Relaxed structures from a DFT study of Ta on C's site in SiC (F-43m)

They can include metastable forms and reference structures, such as a clean host or a free molecule. Learned potentials proposed many of the starting structures, and made any amorphous part.

A periodic cell (C71Si72Ta, charge +2, atomic moments summing to 0.6 μB), relaxed in r2SCAN:
144
Lattice="-8.7134 -6.535 6.535 -8.7134 -6.535 -6.535 8.7134 -6.535 6.535" pbc="T T T"
C -9.772 -7.594 -5.417
Si -6.39 -6.957 -4.207
C -5.446 -5.462 -3.261
C -7.66 -7.731 -3.173
Si -10.89 -8.715 -2.18
Si -4.343 -6.567 -2.159
Si -6.532 -8.78 -2.11
Si -8.728 -6.55 -2.147
C -11.975 -9.805 -1.093
C -7.634 -9.838 -1.055
C -3.281 -9.801 -1.097
C -9.81 -7.635 -1.076
C -5.453 -7.632 -1.078
C -3.275 -5.439 -1.095
Si -8.722 -13.067 0.005
Si -10.881 -10.887 -0.002
Si -6.536 -10.91 0.016
Si -2.206 -10.888 -0.019
Si -8.716 -8.724 0.013
Si -4.362 -8.718 0.006
Si -6.536 -6.545 0.017
Si -2.185 -6.528 -0.005
Si -4.35 -4.352 0.008
Si -2.153 -2.156 0.009
Si 0.1 -12.972 0.1
C -11.972 -11.991 1.084
C -7.631 -11.981 1.092
C -3.266 -11.981 1.092
C -9.808 -9.802 1.101
C -5.445 -9.81 1.09
C -1.197 -9.709 1.055
C -7.624 -7.633 1.094
C -3.299 -7.594 1.08
C 1.077 -7.612 1.081
C -5.456 -5.432 1.088
C -1.086 -5.443 1.075
C -3.255 -3.257 1.084
C 1.09 -3.269 1.095
Ta 1.752 -11.323 1.757
Si -10.88 -13.076 2.186
Si -6.536 -13.057 2.164
Si -2.206 -13.091 2.184
Si -12.987 -10.895 2.178
Si -8.713 -10.887 2.187
Si -4.36 -10.893 2.18
Si -10.882 -8.704 2.188
Si -6.534 -8.724 2.177
Si -2.245 -8.649 2.187
Si 2.171 -8.629 2.176
Si -8.707 -6.543 2.183
Si -4.373 -6.522 2.17
Si -0.012 -6.521 2.179
Si -2.168 -4.358 2.161
Si 2.171 -4.362 2.187
Si -0.021 -2.206 2.185
Si -0.426 -10.744 2.328
C -7.634 -14.128 3.235
C -3.245 -5.451 3.234
C -11.975 -14.167 3.268
C -3.281 -14.171 3.272
C -9.808 -11.973 3.271
C -5.445 -11.983 3.262
C -11.977 -9.793 3.28
C -7.623 -9.796 3.276
C -3.277 -9.799 3.275
C 1.07 -9.801 3.273
C -9.793 -7.619 3.283
C -5.445 -7.632 3.255
C -1.098 -7.616 3.266
C 3.271 -7.62 3.28
C 1.081 -5.448 3.274
C -1.098 -3.282 3.272
C 3.268 -3.281 3.277
C -1.196 -12.017 3.363
Si -6.533 -15.184 4.293
Si -8.716 -13.06 4.35
Si -6.534 -10.896 4.348
Si -6.533 -6.556 4.33
Si -4.296 -4.347 4.294
Si -10.89 -15.254 4.359
Si -4.362 -13.067 4.355
Si -10.881 -10.886 4.369
Si -2.244 -10.886 4.424
Si 2.171 -10.896 4.445
Si -8.7 -8.695 4.378
Si -4.368 -8.714 4.359
Si -0.036 -8.7 4.374
Si 4.365 -8.704 4.369
Si -2.181 -6.529 4.357
Si 2.168 -6.529 4.368
Si -0.008 -4.365 4.366
Si 4.356 -4.371 4.361
C -7.661 -16.246 5.341
C -5.356 -5.481 5.342
C -5.453 -14.152 5.44
C -9.81 -14.149 5.438
C -7.624 -11.978 5.44
C -5.446 -9.818 5.44
C -3.264 -7.632 5.441
C 1.079 -7.628 5.445
C -1.097 -5.449 5.45
C -9.772 -18.49 5.478
C -3.3 -11.994 5.479
C 1.077 -11.992 5.461
C -9.793 -9.791 5.454
C -1.099 -9.807 5.458
C 3.271 -9.792 5.452
C -7.597 -7.596 5.478
C 5.459 -7.618 5.455
C 3.266 -5.453 5.451
Si -6.392 -17.281 6.115
Si -8.728 -15.22 6.523
Si -4.345 -15.233 6.506
Si -6.537 -13.056 6.527
Si -2.184 -13.077 6.545
Si -8.707 -10.89 6.531
Si -6.533 -8.743 6.518
Si -2.181 -8.716 6.544
Si 2.168 -8.706 6.544
Si -4.332 -6.548 6.526
Si 4.358 -6.537 6.536
Si -4.373 -10.902 6.55
Si -0.013 -10.895 6.552
C -5.447 -16.337 7.612
C -3.276 -14.168 7.633
C -5.456 -11.985 7.639
C -1.086 -11.999 7.631
C -3.244 -9.84 7.622
C 1.081 -9.8 7.625
C -5.356 -7.732 7.593
C -1.096 -7.624 7.624
C 3.266 -7.622 7.62
Si -4.35 -13.064 8.721
Si -2.169 -10.913 8.715
Si 2.171 -10.886 8.711
Si -4.296 -8.78 8.726
Si -0.008 -8.708 8.708
Si 4.356 -8.713 8.702
C -3.255 -11.989 9.817
C 1.09 -11.98 9.805
C -1.099 -9.801 9.791
C 3.269 -9.796 9.793
Si -2.154 -13.064 10.917
Si -0.021 -10.888 10.865

A periodic cell (C71Si72Ta, charge +3), relaxed in r2SCAN:
144
Lattice="-8.7134 -6.535 6.535 -8.7134 -6.535 -6.535 8.7134 -6.535 6.535" pbc="T T T"
C -9.771 -7.592 -5.412
Si -6.482 -6.94 -4.297
C -5.439 -5.451 -3.256
C -7.659 -7.731 -3.184
Si -10.892 -8.716 -2.181
Si -8.731 -6.551 -2.153
Si -4.335 -6.582 -2.151
Si -6.531 -8.779 -2.119
C -5.449 -11.985 -1.081
C -11.978 -9.81 -1.094
C -7.633 -9.835 -1.06
C -3.286 -9.8 -1.101
C -9.811 -7.634 -1.08
C -5.456 -7.633 -1.082
C -3.276 -5.438 -1.097
Si -8.722 -13.067 0.005
Si -4.361 -13.069 0.003
Si -10.875 -10.888 -0.007
Si -6.539 -10.906 0.017
Si -2.221 -10.886 -0.022
Si -8.714 -8.723 0.01
Si -4.365 -8.72 0.008
Si -0.018 -8.691 -0.014
Si -6.536 -6.549 0.022
Si -2.185 -6.532 -0.003
Si -4.342 -4.353 0.019
Si -2.155 -2.16 0.008
Si 0.064 -13.007 0.066
C -5.448 -14.154 1.088
C -11.964 -11.994 1.081
C -7.632 -11.982 1.092
C -3.272 -11.98 1.092
C -9.808 -9.801 1.099
C -5.449 -9.809 1.09
C -1.199 -9.722 1.057
C -7.626 -7.633 1.094
C -3.297 -7.599 1.079
C 1.074 -7.606 1.079
C -5.454 -5.434 1.088
C -1.091 -5.444 1.075
C -3.251 -3.255 1.089
C 1.088 -3.273 1.095
Ta 1.892 -11.182 1.894
Si -10.874 -13.082 2.186
Si -6.538 -13.057 2.167
Si -2.221 -13.094 2.186
Si -12.923 -10.886 2.188
Si -8.713 -10.887 2.186
Si -4.366 -10.891 2.181
Si -0.414 -10.839 2.234
Si -10.87 -8.697 2.185
Si -6.537 -8.725 2.176
Si -2.246 -8.66 2.189
Si 2.182 -8.566 2.187
Si -8.708 -6.541 2.18
Si -4.371 -6.526 2.171
Si -0.018 -6.516 2.18
Si -2.171 -4.361 2.165
Si 2.171 -4.365 2.187
Si -0.024 -2.219 2.188
C -7.634 -14.133 3.239
C -3.25 -5.452 3.238
C -11.978 -14.167 3.263
C -3.285 -14.174 3.274
C -9.807 -11.975 3.271
C -5.448 -11.983 3.263
C -11.958 -9.782 3.291
C -7.625 -9.795 3.277
C -3.281 -9.799 3.275
C 1.082 -9.796 3.277
C -9.79 -7.614 3.284
C -5.446 -7.635 3.254
C -1.101 -7.62 3.262
C 3.284 -7.602 3.292
C 1.08 -5.449 3.272
C -1.102 -3.285 3.274
C 3.267 -3.283 3.276
C -1.199 -12.015 3.352
Si -6.532 -15.193 4.293
Si -6.537 -10.897 4.347
Si -6.533 -6.559 4.318
Si -4.306 -4.347 4.295
Si -10.892 -15.255 4.357
Si -8.714 -13.063 4.351
Si -4.365 -13.066 4.353
Si -10.87 -10.888 4.375
Si -2.246 -10.885 4.415
Si -8.703 -8.699 4.375
Si -4.37 -8.716 4.357
Si -0.052 -8.692 4.381
Si 4.374 -8.696 4.376
Si -2.184 -6.529 4.356
Si 2.166 -6.518 4.375
Si -0.007 -4.366 4.366
Si 4.353 -4.371 4.36
Si 2.182 -10.886 4.507
C -7.66 -16.257 5.34
C -5.369 -5.478 5.341
C -9.811 -14.153 5.439
C -5.457 -14.156 5.44
C -7.626 -11.978 5.439
C -5.447 -9.819 5.437
C -3.267 -7.631 5.442
C 1.081 -7.632 5.441
C -1.095 -5.452 5.447
C -9.771 -18.485 5.48
C -3.299 -11.994 5.474
C 1.074 -11.994 5.467
C -9.79 -9.79 5.458
C -1.101 -9.811 5.454
C 3.284 -9.78 5.471
C -7.595 -7.594 5.48
C 5.462 -7.614 5.459
Si -6.485 -17.372 6.13
Si -4.336 -15.224 6.491
Si -6.537 -13.051 6.523
Si -2.185 -13.076 6.541
Si -8.707 -10.894 6.533
Si -4.372 -10.901 6.547
Si -6.532 -8.756 6.516
Si -2.184 -8.716 6.543
Si -4.338 -6.55 6.523
Si -0.019 -10.894 6.557
Si 2.167 -8.699 6.555
C -5.439 -16.331 7.624
C -3.278 -14.17 7.634
C -5.454 -11.986 7.637
C -1.091 -11.998 7.63
C -3.25 -9.835 7.62
C 1.079 -9.801 7.624
C -5.369 -7.731 7.596
C -1.094 -7.627 7.621
Si -4.342 -13.053 8.72
Si -2.172 -10.908 8.713
Si 2.171 -10.887 8.709
Si -4.307 -8.779 8.726
Si -0.007 -8.708 8.708
Si 4.353 -8.713 8.703
C -3.251 -11.984 9.819
C 1.089 -11.98 9.8
C -1.103 -9.799 9.788
C 3.267 -9.798 9.79
Si -2.155 -13.065 10.914
Si -0.024 -10.886 10.852

A periodic cell (C35Si36Ta, charge +2, atomic moments summing to 0.7 μB), relaxed in r2SCAN:
72
Lattice="0 -4.3567 8.7134 8.7134 0 4.3567 -4.3567 8.7134 0" pbc="T T T"
C -1.152 3.347 1.043
Ta 0.52 0.653 1.664
Si -2.243 4.429 2.176
Si 0.066 6.478 2.161
Si 2.587 -0.178 2.332
Si -0.329 2.674 2.51
C 1.103 -1.057 3.247
C -1.107 1.125 3.295
C 3.375 1.124 3.338
C 1.138 3.343 3.332
C -1.08 5.452 3.26
C 3.277 5.453 3.251
C 1.096 7.625 3.254
Si 6.516 2.189 4.33
Si 4.36 4.365 4.332
Si 2.188 6.548 4.335
Si 0.015 0.03 4.407
Si 4.412 -0.004 4.403
Si 2.208 2.182 4.38
Si 0.012 4.428 4.421
Si -2.158 6.552 4.362
C 1.11 1.101 5.447
C -1.078 3.28 5.436
C 3.286 3.286 5.44
C -3.267 5.463 5.425
C 5.43 5.488 5.416
C 3.283 7.671 5.434
C 3.279 -1.083 5.45
C 5.471 1.115 5.459
C 1.116 5.492 5.465
Si 0.001 -2.15 6.5
Si 2.185 -0.008 6.545
Si 6.491 0.026 6.541
Si 0.013 2.192 6.527
Si 4.353 2.192 6.536
Si -2.165 4.376 6.507
Si 2.196 4.369 6.526
Si 4.356 6.523 6.522
Si 4.351 -2.169 6.553
C -3.235 3.196 7.509
C 1.077 -1.101 7.616
C 5.447 -1.081 7.618
C -1.078 1.097 7.597
C 3.275 1.085 7.611
C 1.11 3.272 7.597
C 5.434 3.292 7.618
C -1.102 5.436 7.618
C 3.272 5.469 7.612
Si 6.535 -2.163 8.693
Si 0.019 0.016 8.677
Si 4.341 -0.017 8.698
Si -2.162 2.175 8.679
Si 2.187 2.173 8.686
Si 6.494 2.216 8.744
Si 0.018 4.359 8.662
Si 4.349 4.378 8.708
Si 2.111 -2.255 8.764
C -0.978 3.181 9.748
C 5.425 -3.255 9.752
C 3.264 -1.111 9.801
C 7.623 -1.071 9.773
C 1.125 1.057 9.781
C 5.439 1.068 9.772
C 3.26 3.268 9.777
Si 4.348 2.134 10.823
Si 2.123 4.358 10.813
Si 4.381 -2.156 10.871
Si 2.213 0 10.868
Si 6.542 0.013 10.875
C 7.536 -3.227 11.862
C 5.457 -1.069 11.962
Si 4.19 4.2 12.661

A periodic cell (C35Si36Ta, charge +1), relaxed in r2SCAN:
72
Lattice="0 -4.3567 8.7134 8.7134 0 4.3567 -4.3567 8.7134 0" pbc="T T T"
Si 0.077 0.092 0.094
C -1.205 3.359 1.046
Ta 1.64 1.617 1.627
Si -2.248 4.416 2.178
Si 0.059 6.477 2.179
Si 2.369 -0.427 2.369
Si -0.408 2.366 2.355
C 1.077 3.28 3.245
C -1.209 1.056 3.347
C 3.27 1.063 3.257
C -1.097 5.444 3.269
C 3.265 5.449 3.262
C 1.103 7.613 3.262
C 1.039 -1.199 3.359
Si 4.364 -0.022 4.348
Si 6.506 2.176 4.335
Si 4.343 4.362 4.345
Si -0.025 -0.006 4.361
Si 2.165 2.18 4.366
Si -0.016 4.347 4.35
Si -2.187 6.476 4.42
Si 2.204 6.547 4.353
C 3.27 -1.099 5.443
C 1.07 1.105 5.402
C 5.434 1.087 5.436
C -1.104 3.253 5.436
C 3.266 3.261 5.424
C 1.121 5.429 5.399
C 5.402 5.475 5.437
C -3.281 5.407 5.48
C 3.262 7.639 5.459
Si -0.033 -2.186 6.517
Si 6.508 -0.012 6.528
Si 2.178 0.051 6.473
Si -0.016 2.173 6.522
Si 4.355 2.181 6.524
Si -2.184 4.321 6.539
Si 2.174 4.343 6.519
Si 0.059 6.521 6.476
Si 4.311 6.526 6.535
C 1.048 -1.008 7.511
C -0.997 5.395 7.52
C 5.434 -1.103 7.614
C -1.105 1.075 7.598
C 3.264 1.094 7.604
C 1.09 3.246 7.603
C -3.265 3.272 7.647
C 5.425 3.274 7.624
C 3.245 5.424 7.62
Si 2.367 -1.998 8.303
Si 6.526 -2.189 8.697
Si -0.014 0.01 8.691
Si 4.351 0 8.688
Si -2.19 2.157 8.691
Si 2.184 2.176 8.699
Si 0.025 4.334 8.7
Si 4.337 4.35 8.721
Si 6.461 2.176 8.764
C 5.453 -3.291 9.791
C 3.272 -1.099 9.777
C 7.596 -1.099 9.788
C 1.108 1.055 9.774
C 5.395 1.082 9.832
C -0.997 3.151 9.758
C 3.259 3.259 9.807
Si 4.397 -2.2 10.864
Si 2.186 0.035 10.872
Si 6.513 -0.01 10.879
Si 4.349 2.196 10.915
Si 2.197 4.354 10.904
C 7.626 -3.253 11.995
C 5.415 -1.092 11.967

A periodic cell (C35Si36Ta, charge +3), relaxed in HSE06:
72
Lattice="0 -4.3567 8.7134 8.7134 0 4.3567 -4.3567 8.7134 0" pbc="T T T"
Si 0.069 0.075 0.073
C -1.2 3.35 1.051
Ta 1.875 1.878 1.879
Si 2.237 -0.409 2.242
Si -0.414 2.232 2.223
Si -2.24 4.41 2.187
Si 0.053 6.489 2.188
C 1.092 3.267 3.239
C 1.049 -1.197 3.35
C -1.205 1.056 3.338
C 3.259 1.08 3.252
C -1.089 5.44 3.267
C 3.291 5.479 3.288
C 1.106 7.622 3.265
Si 6.506 2.178 4.34
Si -0.021 -0.008 4.362
Si 4.368 -0.037 4.358
Si -0.025 4.361 4.363
Si 4.359 4.369 4.363
Si -2.18 6.475 4.413
Si 2.209 6.568 4.366
Si 2.188 2.2 4.478
C 3.266 -1.098 5.439
C 1.07 1.105 5.423
C 5.426 1.087 5.431
C -1.089 3.25 5.434
C 1.128 5.434 5.398
C 5.414 5.474 5.446
C 3.286 3.283 5.461
C -3.275 5.41 5.473
C 3.291 7.671 5.472
Si -0.029 -2.181 6.498
Si 2.185 0.043 6.483
Si 6.492 -0.017 6.535
Si -0.01 2.18 6.54
Si 4.366 2.18 6.544
Si -2.174 4.32 6.521
Si 2.174 4.36 6.538
Si 0.048 6.524 6.477
Si 4.314 6.516 6.544
C 1.051 -1.019 7.509
C -1.006 5.401 7.526
C 5.428 -1.107 7.62
C -1.093 1.077 7.605
C 3.263 1.09 7.613
C 1.093 3.259 7.613
C 5.438 3.272 7.629
C 3.25 5.431 7.626
C -3.243 3.297 7.669
Si 2.23 -2.13 8.303
Si 6.537 -2.183 8.695
Si -0.009 0.009 8.694
Si 4.358 0.008 8.68
Si -2.177 2.145 8.695
Si 2.192 2.191 8.702
Si 0.028 4.338 8.708
Si 4.345 4.352 8.718
Si 6.469 2.179 8.76
C 5.479 -3.29 9.799
C 3.259 -1.116 9.793
C 7.6 -1.092 9.786
C 1.109 1.075 9.777
C 5.396 1.078 9.836
C -1.008 3.159 9.771
C 3.273 3.265 9.813
Si 4.495 -2.184 10.884
Si 6.532 0.003 10.878
Si 2.208 0.135 10.892
Si 4.365 2.213 10.917
Si 2.218 4.349 10.913
C 7.653 -3.243 12.015
C 5.444 -1.072 11.982

A periodic cell (C35Si36Ta, charge +2, net moment 1 μB), relaxed in HSE06:
72
Lattice="0 -4.3567 8.7134 8.7134 0 4.3567 -4.3567 8.7134 0" pbc="T T T"
Si 0.095 0.107 0.104
C -1.201 3.362 1.048
Ta 1.752 1.74 1.75
Si -2.243 4.421 2.185
Si 0.066 6.485 2.187
Si 2.328 -0.431 2.332
Si -0.425 2.326 2.313
C 1.078 3.269 3.238
C -1.202 1.057 3.348
C 3.265 1.065 3.255
C -1.09 5.449 3.271
C 3.277 5.458 3.274
C 1.11 7.62 3.269
C 1.046 -1.196 3.363
Si 6.509 2.179 4.338
Si -0.02 -0.006 4.37
Si 4.37 -0.026 4.356
Si 2.175 2.188 4.41
Si -0.017 4.357 4.358
Si 4.352 4.365 4.355
Si -2.18 6.478 4.426
Si 2.214 6.56 4.362
C 3.272 -1.095 5.448
C 1.073 1.109 5.413
C 5.436 1.09 5.437
C -1.094 3.256 5.438
C 3.275 3.27 5.438
C 1.13 5.434 5.4
C 5.409 5.478 5.443
C -3.275 5.411 5.482
C 3.287 7.663 5.468
Si -0.028 -2.181 6.514
Si 6.506 -0.012 6.534
Si 2.185 0.056 6.479
Si -0.011 2.18 6.533
Si 4.363 2.183 6.533
Si -2.178 4.323 6.537
Si 2.178 4.35 6.529
Si 0.061 6.525 6.479
Si 4.315 6.526 6.543
C 1.05 -1.005 7.512
C -0.995 5.399 7.529
C 5.437 -1.103 7.62
C -1.1 1.08 7.603
C 3.269 1.095 7.612
C 1.096 3.253 7.61
C 5.436 3.276 7.628
C 3.252 5.428 7.625
C -3.253 3.291 7.667
Si 2.325 -2.034 8.289
Si 6.535 -2.186 8.7
Si -0.01 0.018 8.693
Si 4.357 0.005 8.688
Si -2.182 2.156 8.696
Si 2.193 2.186 8.705
Si 0.035 4.337 8.708
Si 4.344 4.353 8.723
Si 6.467 2.18 8.768
C 5.471 -3.289 9.801
C 3.265 -1.114 9.779
C 7.6 -1.095 9.791
C 1.113 1.066 9.778
C 5.397 1.083 9.837
C -0.996 3.157 9.767
C 3.27 3.265 9.814
Si 4.438 -2.195 10.875
Si 6.522 -0.003 10.881
Si 2.197 0.071 10.88
Si 4.358 2.206 10.922
Si 2.215 4.356 10.916
C 7.648 -3.245 12.014
C 5.427 -1.084 11.975

A periodic cell (C35Si36Ta, charge +1), relaxed in HSE06:
72
Lattice="0 -4.3567 8.7134 8.7134 0 4.3567 -4.3567 8.7134 0" pbc="T T T"
C -1.072 3.259 1.078
Si 0.092 2.084 2.085
Si -2.164 4.336 2.184
Si 2.171 4.382 2.196
Si -0.007 6.53 2.198
Si 2.369 -0.187 2.598
C 1.1 3.26 3.241
C -1.066 1.089 3.264
C -1.092 5.433 3.277
C 3.252 5.458 3.286
C 1.089 7.624 3.275
C 1.047 -1.178 3.382
C 3.36 1.139 3.372
Si 3.94 8.534 4.174
Si -2.157 2.192 4.347
Si -0.004 4.327 4.343
Si -0.022 0.015 4.38
Si 4.421 0.011 4.415
Si 2.178 2.226 4.362
Si 6.515 2.212 4.368
Si 4.339 4.369 4.371
Si -2.179 6.474 4.415
Si 2.12 6.479 4.373
C 3.268 -1.081 5.443
C 1.082 1.137 5.417
C 5.477 1.103 5.488
C -1.091 3.271 5.45
C 3.262 3.288 5.467
C -3.295 5.424 5.481
C 1.047 5.42 5.456
C 5.437 5.437 5.472
C 3.168 7.539 5.497
Si -0.022 -2.163 6.523
Si 4.351 -2.165 6.539
Si 2.175 0.069 6.475
Si -0.01 2.193 6.536
Si 4.359 2.197 6.545
Si -2.201 4.347 6.508
Si 2.164 4.365 6.547
Si 6.537 0.009 6.576
Si 4.345 6.512 6.559
C 1.045 -0.977 7.53
C 5.431 -1.081 7.635
C -1.102 1.113 7.629
C 3.263 1.103 7.62
C -3.292 3.26 7.643
C 1.071 3.271 7.63
C 5.447 3.274 7.632
C 3.247 5.445 7.644
C -1.114 5.461 7.62
Si 2.353 -1.77 8.529
Si 6.523 -2.16 8.717
Si -0.023 0.026 8.72
Si 4.406 0.071 8.718
Si -2.203 2.135 8.737
Si 2.166 2.181 8.714
Si 0.014 4.371 8.711
Si 4.342 4.351 8.715
Ta 1.643 -3.83 9.243
C 5.403 -3.246 9.782
C 7.597 -1.071 9.814
C 3.348 -0.973 9.837
C 1.078 1.098 9.808
C 5.464 1.142 9.811
C -1.098 3.269 9.825
C 3.246 3.27 9.8
Si 2.114 4.361 10.836
Si 4.366 -2.149 10.901
Si 6.519 0.024 10.903
Si 4.336 2.186 10.893
C 7.506 -3.223 11.896
C 5.433 -1.059 11.994

A periodic cell (C35Si36Ta, net moment 1 μB), relaxed in HSE06:
72
Lattice="0 -4.3567 8.7134 8.7134 0 4.3567 -4.3567 8.7134 0" pbc="T T T"
C -1.061 3.252 1.078
Si 0.13 2.047 2.049
Si -2.155 4.331 2.183
Si 2.17 4.386 2.197
Si -0.017 6.536 2.197
Si 2.362 -0.108 2.577
C 1.107 3.249 3.236
C -1.051 1.088 3.258
C -1.09 5.429 3.279
C 3.249 5.457 3.289
C 1.084 7.624 3.28
C 1.067 -1.158 3.373
C 3.378 1.144 3.417
Si 3.9 8.52 4.152
Si -2.149 2.185 4.342
Si -0.002 4.321 4.34
Si -0.013 0.016 4.38
Si 4.425 0.009 4.434
Si 2.185 2.227 4.376
Si 6.519 2.214 4.363
Si 4.339 4.37 4.372
Si -2.171 6.487 4.408
Si 2.114 6.477 4.376
C 1.085 1.134 5.429
C -1.094 3.267 5.449
C 3.273 -1.083 5.453
C 5.49 1.106 5.493
C 3.264 3.296 5.475
C -3.296 5.434 5.472
C 1.042 5.412 5.457
C 5.437 5.433 5.475
C 3.155 7.527 5.498
Si -0.017 -2.163 6.536
Si 4.346 -2.172 6.547
Si 2.181 0.062 6.488
Si -0.011 2.194 6.538
Si 4.364 2.2 6.545
Si -2.202 4.357 6.499
Si 6.546 0.009 6.576
Si 2.163 4.37 6.553
Si 4.354 6.527 6.558
C 1.059 -0.983 7.548
C 5.435 -1.078 7.636
C -1.104 1.113 7.628
C 3.266 1.112 7.618
C -3.309 3.243 7.62
C 1.064 3.277 7.633
C 5.453 3.274 7.634
C -1.116 5.464 7.618
C 3.251 5.452 7.643
Si 2.337 -1.802 8.596
Si 6.523 -2.158 8.721
Si -0.02 0.026 8.72
Si 4.403 0.077 8.713
Si -2.204 2.131 8.739
Si 2.16 2.183 8.711
Si -0.002 4.382 8.718
Si 4.342 4.356 8.714
Ta 1.627 -3.91 9.183
C 5.394 -3.239 9.781
C 7.604 -1.07 9.815
C 3.354 -0.941 9.839
C 1.074 1.103 9.81
C 5.467 1.141 9.804
C -1.096 3.267 9.831
C 3.24 3.273 9.791
Si 2.101 4.363 10.831
Si 4.342 -2.151 10.899
Si 6.519 0.025 10.9
Si 4.327 2.183 10.886
C 7.483 -3.221 11.877
C 5.431 -1.058 11.992

A periodic cell (C35Si36Ta, charge -1), relaxed in HSE06:
72
Lattice="0 -4.3567 8.7134 8.7134 0 4.3567 -4.3567 8.7134 0" pbc="T T T"
C -1.049 3.243 1.075
Si 0.151 2.018 2.023
Si -2.145 4.322 2.178
Si 2.177 4.385 2.194
Si -0.018 6.536 2.187
Si 2.37 -0.046 2.535
C -1.036 1.081 3.25
C 1.118 3.236 3.226
C -1.081 5.422 3.274
C 3.253 5.452 3.286
C 1.085 7.618 3.278
C 1.094 -1.141 3.353
C 3.394 1.142 3.44
Si 3.883 8.488 4.119
Si -2.137 2.173 4.335
Si 0.005 4.31 4.333
Si 0.002 0.01 4.375
Si 4.433 0.001 4.441
Si 2.195 2.22 4.381
Si 6.527 2.209 4.356
Si 4.346 4.364 4.367
Si -2.16 6.492 4.394
Si 2.116 6.471 4.374
C 1.093 1.125 5.432
C -1.088 3.257 5.441
C 3.283 -1.09 5.453
C 5.505 1.1 5.489
C 3.272 3.294 5.476
C -3.29 5.436 5.455
C 1.047 5.399 5.451
C 5.443 5.421 5.473
C 3.155 7.515 5.494
Si -0.001 -2.173 6.54
Si 2.191 0.047 6.494
Si -0.007 2.186 6.535
Si 4.372 2.193 6.538
Si -2.195 4.361 6.485
Si -0.008 6.527 6.544
Si 4.372 6.535 6.548
Si 6.559 0.004 6.57
Si 2.169 4.368 6.552
C 5.443 -1.082 7.629
C 1.081 -1.003 7.565
C -1.097 1.102 7.621
C 3.273 1.109 7.611
C -3.306 3.221 7.594
C 1.066 3.274 7.63
C 5.462 3.266 7.631
C -1.11 5.458 7.605
C 3.262 5.454 7.634
Si 6.531 -2.164 8.718
Si 2.347 -1.843 8.65
Si -0.009 0.018 8.718
Si 4.41 0.078 8.703
Si -2.196 2.12 8.739
Si 2.162 2.178 8.704
Si -0.011 4.386 8.719
Si 4.348 4.355 8.706
Ta 1.62 -3.961 9.135
C 5.396 -3.239 9.774
C 7.619 -1.078 9.812
C 3.368 -0.921 9.838
C 1.08 1.1 9.808
C 5.477 1.132 9.795
C -1.087 3.255 9.824
C 3.244 3.269 9.78
Si 2.101 4.359 10.822
Si 4.331 -2.16 10.89
Si 6.527 0.017 10.893
Si 4.33 2.172 10.873
C 7.48 -3.227 11.863
C 5.436 -1.064 11.985

A periodic cell (C35Si36Ta, charge +4, net moment 1 μB), relaxed in HSE06:
72
Lattice="0 -4.3567 8.7134 8.7134 0 4.3567 -4.3567 8.7134 0" pbc="T T T"
Si 0.029 0.061 0.03
C -1.188 3.342 1.058
Ta 1.893 1.91 1.904
Si -0.416 2.215 2.231
Si -2.238 4.406 2.19
Si 0.06 6.492 2.194
Si 2.349 -0.438 2.352
C 1.087 3.26 3.249
C 1.048 -1.163 3.337
C -1.207 1.054 3.346
C 3.264 1.075 3.257
C -1.089 5.451 3.265
C 3.291 5.476 3.289
C 1.107 7.628 3.265
Si 6.509 2.182 4.344
Si -0.025 0.003 4.377
Si 4.396 -0.037 4.386
Si -0.032 4.372 4.373
Si 4.362 4.369 4.366
Si -2.174 6.479 4.422
Si 2.206 6.566 4.365
Si 2.182 2.201 4.507
C 3.27 -1.091 5.443
C 1.068 1.103 5.44
C 5.436 1.096 5.441
C -1.089 3.252 5.436
C 1.13 5.436 5.4
C 5.421 5.474 5.446
C 3.291 3.284 5.464
C -3.279 5.422 5.468
C 3.292 7.674 5.471
Si -0.03 -2.175 6.499
Si 2.188 0.041 6.497
Si 6.496 -0.017 6.54
Si -0.012 2.187 6.549
Si -2.175 4.326 6.514
Si 2.179 4.366 6.541
Si 0.053 6.527 6.48
Si 4.323 6.521 6.535
Si 4.369 2.185 6.551
C 1.053 -1.028 7.526
C -1.003 5.4 7.521
C 5.431 -1.106 7.623
C -1.095 1.086 7.615
C 3.263 1.093 7.617
C 1.097 3.265 7.615
C 5.44 3.277 7.634
C 3.258 5.442 7.623
C -3.245 3.303 7.664
Si 2.238 -2.144 8.303
Si 6.547 -2.175 8.694
Si -0.012 0.009 8.696
Si 4.368 0.019 8.674
Si -2.185 2.153 8.699
Si 2.195 2.199 8.7
Si 0.039 4.35 8.7
Si 4.344 4.358 8.715
Si 6.467 2.183 8.763
C 5.483 -3.284 9.792
C 3.259 -1.121 9.786
C 7.603 -1.085 9.792
C 1.103 1.084 9.775
C 5.398 1.08 9.839
C -1.02 3.191 9.767
C 3.273 3.269 9.811
Si 4.516 -2.179 10.879
Si 6.534 0.01 10.884
Si 2.204 0.151 10.89
Si 4.362 2.213 10.909
Si 2.215 4.353 10.904
C 7.642 -3.237 12.005
C 5.446 -1.07 11.987
